Trigonal RhCu3Al6 from first principles

The starting structure is a calculated one, made by putting other elements into a structure from the Materials Project or the Crystallography Open Database and relaxing it with the learned potential PET-OMat.

r2SCAN: meta-GGA DFT (our DFT code), gave the structure
PBEsol: plane-wave DFT (our DFT code), relaxed for itself
PET-MAD-S 1.6: machine-learned potential, relaxed for itself

Computing times, on virtual CPUs of a shared AMD EPYC server
Method | k-points | One run
r2SCAN (our DFT code) | 9×9×3 | 57 s on 1 CPU
r2SCAN (VASP) | 9×9×3 | not given
PBEsol (our DFT code) | 9×9×3 | 29 s on 1 CPU
r2SCAN+D3(BJ) (our DFT code) | 9×9×3 | 41 s on 1 CPU
HSE06 (our DFT code) | 9×9×3 | 2.6 min on 6 CPUs
PET-MAD-S 1.6 | n/a | under 1 s on 1 CPU
One run is the wall time to compute the 10-atom cell from scratch, at fixed geometry with those k-points, plus any analysis of its bands, orbitals and charges, which differs between methods.

The density of states is a broadened average over interpolated bands, and can be 20% or more from the value at the Fermi level itself.

{"space_group": "P3m1 (No. 156)", "abc_angstrom": [4.14, 4.14, 9.965], "angles": [90, 90, 120], "sites": [["Al", "1a", 0, 0, 0.2499], ["Al", "1a", 0, 0, 0.7517], ["Al", "1b", 0.3333, 0.6667, 0.395], ["Al", "1b", 0.3333, 0.6667, 0.8958], ["Al", "1c", 0.6667, 0.3333, 0.0535], ["Al", "1c", 0.6667, 0.3333, 0.5747], ["Cu", "1a", 0, 0, 0.4971], ["Cu", "1b", 0.3333, 0.6667, 0.1517], ["Cu", "1b", 0.3333, 0.6667, 0.6451], ["Rh", "1a", 0, 0, 0.0003]]}

Property | r2SCAN | PBEsol | PET-MAD-S 1.6
Formation energy (eV/atom) | −0.445 | −0.406 | −0.433
Volume per atom (Å³) | 14.79 | 14.72 | 14.76
Bulk modulus (GPa) | n/a | 125 | 118
Density of states at E_F (states/eV per atom) | 0.16 | 0.18 | n/a
Shear modulus (GPa) | n/a | 80 | 76
Debye temperature from elasticity (K) | n/a | 531 | 519

It has no band gap in r2SCAN. It has none in HSE06 either.

At 0 K, PBEsol finds no imaginary vibration at the zone centre.